Computed properties of Ti2PtSiGe (Pmc21)

Ti2PtSiGe was derived from Ti2PtSi2 (P4/mbm) by replacing 50% of the Si by Ge in an ordered pattern.

Structure relaxed by r2SCAN in a DFT program. Relaxed separately: the hybrid HSE06 and the machine-learned potential PET-MAD-S 1.6.

Computing times, on virtual CPUs of a shared AMD EPYC server
Method | k-points | One run
r2SCAN | 5×5×8 | 78 s on 1 CPU
r2SCAN+SOC | 5×5×8 | 2.4 min on 2 CPUs
HSE12s | 5×5×8 | 1.7 min on 6 CPUs
HSE06 | 5×5×8 | 80 s on 6 CPUs
PET-MAD-S 1.6 | n/a | under 1 s on 1 CPU
PBEsol+DMFT (w2dynamics) | 10×6×6 | not given
One run is the wall time to compute the 10-atom cell from scratch, at fixed geometry with those k-points, plus any analysis of its bands, orbitals and charges, which differs between methods. DMFT's k-points and times are for primitive cells, which can have fewer atoms, and one run covers its bands and all the iterations of its loop.

HSE06 tends to make a metal's bands too wide and its moments too large, so a GGA is often nearer to measurement. The density of states is a broadened average over interpolated bands, and can be 20% or more from the value at the Fermi level itself.

Formation energy (eV/atom): r2SCAN gives −0.822, HSE06 gives −0.869, PET-MAD-S 1.6 gives −0.824
Volume per atom (Å³): r2SCAN gives 15.21, HSE06 gives 15.05, PET-MAD-S 1.6 gives 15.31
Bulk modulus (GPa): r2SCAN gives 169, HSE06 gives 177, PET-MAD-S 1.6 gives 146
Density of states within 0.4 eV of E_F (states/eV per atom): r2SCAN gives 0.60, HSE06 gives 0.42
Shear modulus (GPa): r2SCAN gives 90, HSE06 gives 93, PET-MAD-S 1.6 gives 79
Debye temperature from elasticity (K): r2SCAN gives 435, HSE06 gives 442, PET-MAD-S 1.6 gives 408

It has no band gap in r2SCAN, and the states at the Fermi level are mainly Ti d. It has none in HSE12s or HSE06 either. Dynamical mean-field theory (PBEsol+DMFT in w2dynamics; U = 3.7 eV and J = 0.57 eV on Ti d) describes the paramagnet at 600 K. Such results depend on U and J. The paramagnet is a Fermi liquid. It has a mass enhancement of 1.2 and no large unscreened d moment.

At 0 K, PBEsol in a DFT program finds no imaginary vibration at the zone centre.

The crystal is orthorhombic (Pmc21). Its primitive cell in extended XYZ format, in Å:
10
Lattice="6.3081 0 0 0 6.297 0 0 0 3.8286" pbc="T T T"
Si 2.315 5.452 1.914
Si 0.839 2.304 1.914
Ge 3.995 0.831 1.914
Ge 5.467 3.98 1.914
Ti 1.082 4.206 0
Ti 5.273 2.079 0
Ti 2.072 1.058 0
Ti 4.189 5.228 0
Pt 0.09 0.025 1.914
Pt 3.064 3.174 1.914